Relaxed structures from a DFT study of InGaZnO4 (R3m) with Sn on 4% of the In sites (4.9×10²⁰ cm⁻³); crystal with Ga and Zn in separate layers, periodic array of neutral dopants, at the undoped r2SCAN lattice

They can include metastable forms, forms that only their symmetry keeps from distorting, and reference structures, such as a clean host or a free molecule. Many lattices were held, and may come from another functional.

A doped cell (25 Ga, 24 In, 100 O, 1 Sn and 25 Zn atoms), relaxed in r2SCAN on the undoped crystal's lattice:
175
Lattice="0 -9.557 -8.5883 8.2766 -4.7785 8.5883 -8.2766 -4.7785 8.5883" pbc="T T T"
Ga -1.663 -10.508 -6.092
Ga 1.653 -10.514 -6.067
O -0.016 -9.566 -6.051
Ga -0.009 -7.651 -6.058
O -1.737 -10.466 -4.089
O 1.649 -10.512 -4.112
O -0.015 -7.654 -4.092
In 4.966 -12.424 -3.05
In -4.973 -12.433 -3.04
In -1.648 -12.433 -3.04
In 1.659 -12.426 -3.048
Sn -3.311 -9.557 -3.03
In 0.011 -9.559 -3.04
In 3.312 -9.556 -3.04
In -1.651 -6.679 -3.04
In 1.659 -6.688 -3.032
In 0.001 -3.822 -3.04
O -0.014 -11.46 -1.991
O 3.307 -11.469 -1.988
O -3.311 -11.377 -1.989
O -1.734 -8.647 -1.989
O 1.646 -8.603 -1.976
O -0.007 -5.741 -1.976
Zn -3.311 -11.463 0.013
Zn 0.005 -11.471 -0.011
Zn 3.309 -11.469 -0.025
Zn -4.962 -8.604 0.013
Zn -1.66 -8.604 0.013
Zn 1.658 -8.602 -0.005
Zn 0.001 -5.732 -0.005
O -4.966 -12.419 0.547
O -1.655 -12.419 0.547
O 4.966 -12.422 0.537
O -0.004 -9.56 0.547
O -1.66 -6.692 0.547
O 1.661 -12.428 0.559
O -3.311 -9.557 0.562
O 3.31 -9.567 0.554
O 1.653 -6.691 0.551
O -0.009 -3.818 0.554
Ga -3.311 -15.29 2.522
Ga 0.003 -15.293 2.521
Ga 3.318 -15.287 2.497
O -4.97 -14.335 2.504
O -1.651 -14.335 2.504
O 1.671 -14.344 2.538
O 4.966 -14.336 2.478
Ga -4.969 -12.425 2.527
Ga -1.652 -12.425 2.527
Ga 1.665 -12.429 2.53
Ga 4.966 -12.433 2.497
O -6.631 -11.474 2.513
O -3.311 -11.471 2.507
O 0.01 -11.474 2.513
O 3.326 -11.478 2.538
O 6.606 -11.478 2.538
Ga -6.623 -9.56 2.527
Ga -3.311 -9.557 2.538
Ga 0.002 -9.56 2.527
Ga 3.313 -9.559 2.521
Ga 6.619 -9.559 2.521
O -4.968 -8.6 2.507
O -1.653 -8.6 2.507
O 1.657 -8.605 2.504
O 4.966 -8.603 2.506
Ga -4.965 -6.687 2.527
Ga -1.657 -6.687 2.527
Ga 1.654 -6.69 2.522
Ga 4.966 -6.689 2.518
O -3.311 -5.723 2.513
O -0.003 -5.731 2.504
O 3.31 -5.735 2.504
Ga -3.311 -3.812 2.53
Ga 0 -3.82 2.521
Ga 3.311 -3.823 2.518
O 1.654 -2.866 2.506
O -1.656 -2.849 2.538
O -3.311 -15.288 4.475
O 0.006 -15.291 4.476
O 3.392 -15.244 4.5
O 4.966 -12.518 4.5
O -4.969 -12.424 4.481
O -1.652 -12.424 4.481
O 1.671 -12.433 4.497
O -6.623 -9.56 4.481
O -3.311 -9.557 4.484
O 0.002 -9.56 4.481
O 3.313 -9.562 4.476
O 6.619 -9.562 4.476
O -4.965 -6.687 4.481
O -1.657 -6.687 4.481
O 1.653 -6.691 4.475
O 4.966 -6.691 4.471
O -3.311 -3.805 4.497
O -0.003 -3.818 4.476
O 3.31 -3.822 4.471
In -0.004 -17.205 5.541
In -1.657 -14.335 5.548
In 1.644 -14.337 5.549
In 3.306 -11.458 5.549
In 1.654 -8.6 5.548
In 4.966 -8.597 5.541
In -6.621 -5.736 5.548
In 0 -5.736 5.548
In 3.311 -5.734 5.538
In 6.621 -5.734 5.538
In -3.311 -11.469 5.556
In -0.003 -11.467 5.557
In -4.966 -8.601 5.556
In -1.655 -8.601 5.556
In -3.311 -5.738 5.557
O -1.652 -16.247 6.6
O 1.669 -16.239 6.597
O -3.311 -13.383 6.61
O 0.009 -13.382 6.612
O 3.389 -13.425 6.599
O -4.967 -10.513 6.612
O -1.655 -10.513 6.612
O 1.662 -10.52 6.612
O 4.966 -10.529 6.597
O -6.624 -7.644 6.61
O -3.311 -7.645 6.612
O 0.003 -7.644 6.61
O 3.313 -7.648 6.6
O 6.619 -7.648 6.6
O -4.963 -4.769 6.612
O -1.658 -4.769 6.612
O 1.654 -4.776 6.6
O 4.966 -4.779 6.595
Zn -1.654 -16.248 8.564
Zn 1.651 -16.25 8.577
Zn -3.311 -13.383 8.578
Zn -0.002 -13.381 8.583
Zn -4.966 -10.513 8.58
Zn -1.656 -10.513 8.58
Zn 1.655 -10.51 8.583
Zn 4.966 -10.507 8.577
Zn -6.624 -7.644 8.578
Zn -3.311 -7.646 8.58
Zn 0.003 -7.644 8.578
Zn 3.312 -7.646 8.564
Zn 6.62 -7.646 8.564
Zn -4.968 -4.78 8.583
Zn -1.654 -4.78 8.583
Zn 1.655 -4.777 8.564
Zn 4.966 -4.779 8.556
O -0.006 -17.206 9.147
O -1.655 -14.346 9.142
O 1.659 -14.338 9.135
O -3.311 -11.472 9.137
O 0.002 -11.47 9.14
O 3.315 -11.471 9.135
O -4.969 -8.6 9.137
O -1.652 -8.6 9.137
O 1.665 -8.597 9.142
O 4.966 -8.594 9.147
O -6.63 -5.729 9.142
O -3.311 -5.732 9.14
O 0.009 -5.729 9.142
O 3.309 -5.735 9.125
O 6.623 -5.735 9.125
O -0.001 -13.384 11.093
Ga 0.001 -11.469 11.11
O -1.654 -10.513 11.092
O 1.658 -10.51 11.093
Ga -1.656 -8.602 11.107
Ga 1.655 -8.598 11.109
O -3.311 -7.644 11.092
O 0.001 -7.645 11.094
O 3.311 -7.628 11.126
O 0.003 -11.47 13.063
O -1.655 -8.601 13.06
O 1.659 -8.596 13.065
O 0.001 -9.554 15.188
Zn 0 -9.555 17.152
